Computed properties of AuScCl4 (C2/m)

This crystal was built from AuInCl4 (C2/m; itself made from CdCl2 by substitution) by replacing In by Sc.

Method
PBE+D3(BJ): plane-wave DFT (GPAW), gave the structure

Computing times, on virtual CPUs of a shared server
Method | k-points | One run
PBE+D3(BJ) (GPAW) | 11×11×6 | 10 min on 8 CPUs
One run is the wall time to compute the 6-atom cell from scratch, at fixed geometry with those k-points, plus any analysis of its bands, orbitals and charges, which differs between methods.

A machine-learned potential finds that this structure, once disturbed, distorts and gains at least 113 meV per atom.

Properties
Property | PBE+D3(BJ)
Band gap (eV) | 1.09
Formation energy (eV/atom) | −1.430
Volume per atom (Å³) | 25.82

In PBE+D3(BJ) the gap is indirect; the valence edge is mainly Au d and Cl p; the conduction edge is mainly Sc d.

Structure
The crystal is monoclinic (C2/m). Its primitive cell in fractional coordinates:
a, b, c = 6.124, 6.124, 7.163 Å; α, β, γ = 95.07°, 95.07°, 35.4°
Cl 0.8957 0.8957 0.6796
Cl 0.6294 0.6294 0.9126
Cl 0.3706 0.3706 0.0874
Cl 0.1043 0.1043 0.3204
Sc 0 0 0
Au 0.5 0.5 0.5

Sc has 6 Cl at 2.50 to 2.51 Å; Au has 4 Cl at 2.63 Å.